Relaxed structures: Ba2FeTaO6

In Ba2FeTaO6, a fraction x of the Ba atoms was replaced by Sr. Every composition used one cell of 10 atoms with 2 of these sites, and the atoms and the lattice relaxed.

Ba2FeTaO6 (Fm-3m), spin-polarized, not the ground state, relaxed in HSE06 (our DFT code):
{"group": "Fm-3m", "cell": {"a": 8.097}, "sites": [["Ba", "8c", 0.25, 0.25, 0.25], ["Fe", "4a", 0, 0, 0], ["O", "24e", 0, 0, 0.2538], ["Ta", "4b", 0, 0, 0.5]]}

Ba2FeTaO6 (Fm-3m), spin-polarized, not the ground state, relaxed in LDA+U (GPAW):
{"group": "Fm-3m", "cell": {"a": 8.013}, "sites": [["Ba", "8c", 0.25, 0.25, 0.25], ["Fe", "4a", 0, 0, 0], ["O", "24e", 0, 0, 0.2531], ["Ta", "4b", 0, 0, 0.5]]}

Ba2FeTaO6 (Fm-3m), spin-polarized, not the ground state, relaxed in PBE0 (our DFT code):
{"group": "Fm-3m", "cell": {"a": 8.097}, "sites": [["Ba", "8c", 0.25, 0.25, 0.25], ["Fe", "4a", 0, 0, 0], ["O", "24e", 0, 0, 0.2537], ["Ta", "4b", 0, 0, 0.5]]}

BaSrFeTaO6 (F-43m), spin-polarized, not the ground state, relaxed in PBEsol (our DFT code):
{"group": "F-43m", "cell": {"a": 8.002}, "sites": [["Ba", "4c", 0.25, 0.25, 0.25], ["Fe", "4a", 0, 0, 0], ["O", "24f", 0, 0, 0.2522], ["Sr", "4d", 0.25, 0.25, 0.75], ["Ta", "4b", 0, 0, 0.5]]}

BaSrFeTaO6 (F-43m), spin-polarized, not the ground state, relaxed in r2SCAN (our DFT code):
{"group": "F-43m", "cell": {"a": 8.039}, "sites": [["Ba", "4c", 0.25, 0.25, 0.25], ["Fe", "4a", 0, 0, 0], ["O", "24f", 0, 0, 0.2527], ["Sr", "4d", 0.25, 0.25, 0.75], ["Ta", "4b", 0, 0, 0.5]]}

BaSrFeTaO6 (F-43m), spin-polarized, not the ground state, relaxed in LDA+U (GPAW):
{"group": "F-43m", "cell": {"a": 7.939}, "sites": [["Ba", "4c", 0.25, 0.25, 0.25], ["Fe", "4a", 0, 0, 0], ["O", "24f", 0, 0, 0.2522], ["Sr", "4d", 0.25, 0.25, 0.75], ["Ta", "4b", 0, 0, 0.5]]}

BaSrFeTaO6 (F-43m), spin-polarized, not the ground state, relaxed in PBE0 (our DFT code):
{"group": "F-43m", "cell": {"a": 8.023}, "sites": [["Ba", "4c", 0.25, 0.25, 0.25], ["Fe", "4a", 0, 0, 0], ["O", "24f", 0, 0, 0.2528], ["Sr", "4d", 0.25, 0.25, 0.75], ["Ta", "4b", 0, 0, 0.5]]}

Sr2FeTaO6 (Fm-3m), spin-polarized, not the ground state, relaxed in HSE06 (our DFT code):
{"group": "Fm-3m", "cell": {"a": 7.946}, "sites": [["Fe", "4a", 0, 0, 0], ["O", "24e", 0, 0, 0.252], ["Sr", "8c", 0.25, 0.25, 0.25], ["Ta", "4b", 0, 0, 0.5]]}
